Relaxed structures: BaPbH6

Films of BaPbH6 with (11-20) faces were cut to different thicknesses. Each has the bulk's composition, and bare surfaces. The in-plane lattice was held at the bulk's, and all atoms relaxed.

The (11-20) surface of BaPbH6 (R-3m), 3.6 Å film, relaxed in PBEsol (VASP):
8
Lattice="4.7803 0.0005 0 -1.4015 6.0862 0 0 0 15.6339" pbc="T T F"
H 2.899 2.255 6.515
H 0.48 3.831 6.515
Ba 2.39 0 7.817
H 0.106 1.188 7.817
Pb -0.701 3.043 7.817
H 3.273 4.898 7.817
H 2.899 2.255 9.119
H 0.48 3.831 9.119

The (11-20) surface of BaPbH6 (R-3m), 7.2 Å film, relaxed in PBEsol (VASP):
16
Lattice="4.7803 0.0005 0 -1.4015 6.0862 0 0 0 19.254" pbc="T T F"
H 2.794 2.303 6.441
H 0.584 3.783 6.441
Pb -0.701 3.043 7.594
H 0.062 1.22 7.719
H 3.317 4.867 7.719
Ba 2.39 0 8.023
H 2.883 2.345 9.059
H 0.496 3.741 9.059
H 1.197 0.698 10.195
H 2.182 5.388 10.195
Ba 1.689 3.043 11.231
H 4.018 1.824 11.535
H -0.639 4.263 11.535
Pb 0 0 11.66
H 1.285 0.74 12.813
H 2.094 5.346 12.813

The (11-20) surface of BaPbH6 (R-3m), 10.9 Å film, relaxed in PBEsol (VASP):
24
Lattice="4.7803 0.0005 0 -1.4015 6.0862 0 0 0 22.8742" pbc="T T F"
H 2.813 2.307 6.505
H 0.566 3.78 6.505
Pb -0.701 3.043 7.703
H 0.063 1.207 7.756
H 3.316 4.88 7.756
Ba 2.39 0 7.929
H 2.886 2.323 9.134
H 0.492 3.764 9.134
H 1.283 0.699 10.134
H 2.096 5.388 10.134
Pb 0 0 11.437
H 4.06 1.8 11.437
Ba 1.689 3.043 11.437
H -0.681 4.287 11.437
H 1.283 0.699 12.741
H 2.096 5.388 12.741
H 2.886 2.323 13.74
H 0.492 3.764 13.74
Ba 2.39 0 14.945
H 0.063 1.207 15.118
H 3.316 4.88 15.118
Pb -0.701 3.043 15.171
H 2.813 2.307 16.369
H 0.566 3.78 16.369
